Relaxed structures: Co4Ga3Al

Hydrostatic pressure was applied to Co4Ga3Al. The atoms and the lattice relaxed at each pressure.

Co4Ga3Al (R-3m), relaxed in HSEsol:
{"group": "R-3m", "cell": {"a": 3.967, "c": 19.442}, "sites": [["Al", "3b", 0, 0, 0.5], ["Co", "6c", 0, 0, 0.1251], ["Co", "6c", 0, 0, 0.3752], ["Ga", "3a", 0, 0, 0], ["Ga", "6c", 0, 0, 0.2491]]}

Co4Ga3Al (R-3m), at 1.5 GPa, relaxed in r2SCAN:
{"group": "R-3m", "cell": {"a": 4.004, "c": 19.618}, "sites": [["Al", "3b", 0, 0, 0.5], ["Co", "6c", 0, 0, 0.1248], ["Co", "6c", 0, 0, 0.3748], ["Ga", "3a", 0, 0, 0], ["Ga", "6c", 0, 0, 0.2487]]}

Co4Ga3Al (R-3m), at 1.5 GPa, relaxed in PBEsol:
{"group": "R-3m", "cell": {"a": 4.0, "c": 19.59}, "sites": [["Al", "3b", 0, 0, 0.5], ["Co", "6c", 0, 0, 0.1246], ["Co", "6c", 0, 0, 0.3746], ["Ga", "3a", 0, 0, 0], ["Ga", "6c", 0, 0, 0.2487]]}

Co4Ga3Al (R-3m), at 1.5 GPa, relaxed in HSE06:
{"group": "R-3m", "cell": {"a": 3.994, "c": 19.573}, "sites": [["Al", "3b", 0, 0, 0.5], ["Co", "6c", 0, 0, 0.1252], ["Co", "6c", 0, 0, 0.3753], ["Ga", "3a", 0, 0, 0], ["Ga", "6c", 0, 0, 0.249]]}

Co4Ga3Al (R-3m), at 1.5 GPa, relaxed in HSEsol:
{"group": "R-3m", "cell": {"a": 3.958, "c": 19.398}, "sites": [["Al", "3b", 0, 0, 0.5], ["Co", "6c", 0, 0, 0.1251], ["Co", "6c", 0, 0, 0.3752], ["Ga", "3a", 0, 0, 0], ["Ga", "6c", 0, 0, 0.2491]]}

Co4Ga3Al (R-3m), at 3 GPa, relaxed in r2SCAN:
{"group": "R-3m", "cell": {"a": 3.995, "c": 19.571}, "sites": [["Al", "3b", 0, 0, 0.5], ["Co", "6c", 0, 0, 0.1248], ["Co", "6c", 0, 0, 0.3749], ["Ga", "3a", 0, 0, 0], ["Ga", "6c", 0, 0, 0.2487]]}

Co4Ga3Al (R-3m), at 3 GPa, relaxed in PBEsol:
{"group": "R-3m", "cell": {"a": 3.99, "c": 19.543}, "sites": [["Al", "3b", 0, 0, 0.5], ["Co", "6c", 0, 0, 0.1246], ["Co", "6c", 0, 0, 0.3747], ["Ga", "3a", 0, 0, 0], ["Ga", "6c", 0, 0, 0.2487]]}

Co4Ga3Al (R-3m), at 3 GPa, relaxed in HSE06:
{"group": "R-3m", "cell": {"a": 3.984, "c": 19.527}, "sites": [["Al", "3b", 0, 0, 0.5], ["Co", "6c", 0, 0, 0.1252], ["Co", "6c", 0, 0, 0.3753], ["Ga", "3a", 0, 0, 0], ["Ga", "6c", 0, 0, 0.2491]]}

Co4Ga3Al (R-3m), at 3 GPa, relaxed in HSEsol:
{"group": "R-3m", "cell": {"a": 3.95, "c": 19.356}, "sites": [["Al", "3b", 0, 0, 0.5], ["Co", "6c", 0, 0, 0.1251], ["Co", "6c", 0, 0, 0.3752], ["Ga", "3a", 0, 0, 0], ["Ga", "6c", 0, 0, 0.2491]]}

Co4Ga3Al (R-3m), at 4.5 GPa, relaxed in r2SCAN:
{"group": "R-3m", "cell": {"a": 3.986, "c": 19.526}, "sites": [["Al", "3b", 0, 0, 0.5], ["Co", "6c", 0, 0, 0.1248], ["Co", "6c", 0, 0, 0.3749], ["Ga", "3a", 0, 0, 0], ["Ga", "6c", 0, 0, 0.2488]]}

Co4Ga3Al (R-3m), at 4.5 GPa, relaxed in PBEsol:
{"group": "R-3m", "cell": {"a": 3.981, "c": 19.499}, "sites": [["Al", "3b", 0, 0, 0.5], ["Co", "6c", 0, 0, 0.1246], ["Co", "6c", 0, 0, 0.3747], ["Ga", "3a", 0, 0, 0], ["Ga", "6c", 0, 0, 0.2487]]}

Co4Ga3Al (R-3m), at 4.5 GPa, relaxed in HSE06:
{"group": "R-3m", "cell": {"a": 3.975, "c": 19.483}, "sites": [["Al", "3b", 0, 0, 0.5], ["Co", "6c", 0, 0, 0.1252], ["Co", "6c", 0, 0, 0.3753], ["Ga", "3a", 0, 0, 0], ["Ga", "6c", 0, 0, 0.2491]]}

Co4Ga3Al (R-3m), at 4.5 GPa, relaxed in HSEsol:
{"group": "R-3m", "cell": {"a": 3.942, "c": 19.316}, "sites": [["Al", "3b", 0, 0, 0.5], ["Co", "6c", 0, 0, 0.1251], ["Co", "6c", 0, 0, 0.3752], ["Ga", "3a", 0, 0, 0], ["Ga", "6c", 0, 0, 0.2491]]}

Co4Ga3Al (R-3m), at 6 GPa, relaxed in r2SCAN:
{"group": "R-3m", "cell": {"a": 3.977, "c": 19.483}, "sites": [["Al", "3b", 0, 0, 0.5], ["Co", "6c", 0, 0, 0.1248], ["Co", "6c", 0, 0, 0.3749], ["Ga", "3a", 0, 0, 0], ["Ga", "6c", 0, 0, 0.2488]]}

Co4Ga3Al (R-3m), at 6 GPa, relaxed in PBEsol:
{"group": "R-3m", "cell": {"a": 3.972, "c": 19.455}, "sites": [["Al", "3b", 0, 0, 0.5], ["Co", "6c", 0, 0, 0.1246], ["Co", "6c", 0, 0, 0.3747], ["Ga", "3a", 0, 0, 0], ["Ga", "6c", 0, 0, 0.2487]]}

Co4Ga3Al (R-3m), at 6 GPa, relaxed in HSE06:
{"group": "R-3m", "cell": {"a": 3.967, "c": 19.44}, "sites": [["Al", "3b", 0, 0, 0.5], ["Co", "6c", 0, 0, 0.1252], ["Co", "6c", 0, 0, 0.3753], ["Ga", "3a", 0, 0, 0], ["Ga", "6c", 0, 0, 0.2491]]}

Co4Ga3Al (R-3m), at 6 GPa, relaxed in HSEsol:
{"group": "R-3m", "cell": {"a": 3.934, "c": 19.276}, "sites": [["Al", "3b", 0, 0, 0.5], ["Co", "6c", 0, 0, 0.1251], ["Co", "6c", 0, 0, 0.3752], ["Ga", "3a", 0, 0, 0], ["Ga", "6c", 0, 0, 0.2491]]}
